Relaxed structures: WTiCAl

One point defect at a time was put into WTiCAl: C vacancy; Ti vacancy. The perfect cell has 28 atoms. Its lattice was held, and the atoms relaxed.

A neutral C vacancy in WTiCAl (R3m), 28-atom cell, relaxed in PBE:
{"group": "R3", "cell": {"a": 8.013, "c": 20.754}, "sites": [["Al", "3a", 0, 0, 0.823], ["Al", "9b", 0.0426, 0.2404, 0.4912], ["Al", "9b", 0.135, 0.7154, 0.8221], ["C", "9b", 0.0483, 0.239, 0.9885], ["C", "9b", 0.1427, 0.7148, 0.3215], ["Ti", "3a", 0, 0, 0.044], ["Ti", "9b", 0.0454, 0.2384, 0.7094], ["Ti", "9b", 0.1457, 0.7129, 0.044], ["W", "3a", 0, 0, 0.5967], ["W", "9b", 0.0448, 0.2279, 0.2639], ["W", "9b", 0.1409, 0.7127, 0.5975]]}

A neutral Ti vacancy in WTiCAl (R3m), 28-atom cell, relaxed in PBE:
{"group": "R3", "cell": {"a": 8.013, "c": 20.754}, "sites": [["Al", "3a", 0, 0, 0.1091], ["Al", "9b", 0.0506, 0.2471, 0.7761], ["Al", "9b", 0.1347, 0.7201, 0.1091], ["C", "3a", 0, 0, 0.6077], ["C", "9b", 0.0482, 0.2394, 0.2753], ["C", "9b", 0.1406, 0.7123, 0.6076], ["Ti", "9b", 0.0479, 0.2411, 0.995], ["Ti", "9b", 0.1447, 0.7197, 0.3285], ["W", "3a", 0, 0, 0.8821], ["W", "9b", 0.0542, 0.2375, 0.5476], ["W", "9b", 0.1513, 0.7141, 0.8848]]}
